Relaxed structures: Ti2VSi6

In Ti2VSi6, every Ti atom was replaced by Mo, Ta or W. Each began in the structure of Ti2VSi6, and the atoms and the lattice relaxed within its symmetry.

Mo2VSi6 (C222), relaxed in PBEsol:
{"group": "C222", "cell": {"a": 4.57, "b": 7.939, "c": 6.439}, "sites": [["Mo", "4k", 0.25, 0.25, 0.6661], ["Si", "4g", 0, 0.3384, 0], ["Si", "8l", 0.2477, 0.4194, 0.3287], ["V", "2a", 0, 0, 0]]}

Ta2VSi6 (C222), relaxed in r2SCAN:
{"group": "C222", "cell": {"a": 4.68, "b": 8.213, "c": 6.481}, "sites": [["Si", "4g", 0, 0.3421, 0], ["Si", "8l", 0.2433, 0.423, 0.3266], ["Ta", "4k", 0.25, 0.25, 0.6642], ["V", "2a", 0, 0, 0]]}

Mo2VSi6 (C222), held on the lattice of Ti2VSi6, relaxed in r2SCAN:
{"group": "C222", "cell": {"a": 4.635, "b": 8.072, "c": 6.473}, "sites": [["Mo", "4k", 0.25, 0.25, 0.6663], ["Si", "4g", 0, 0.3392, 0], ["Si", "8l", 0.2474, 0.4194, 0.3288], ["V", "2a", 0, 0, 0]]}

Mo2VSi6 (C222), held on the lattice of Ti2VSi6, relaxed in PBEsol:
{"group": "C222", "cell": {"a": 4.621, "b": 8.04, "c": 6.459}, "sites": [["Mo", "4k", 0.25, 0.25, 0.6662], ["Si", "4g", 0, 0.3386, 0], ["Si", "8l", 0.2478, 0.4193, 0.3289], ["V", "2a", 0, 0, 0]]}
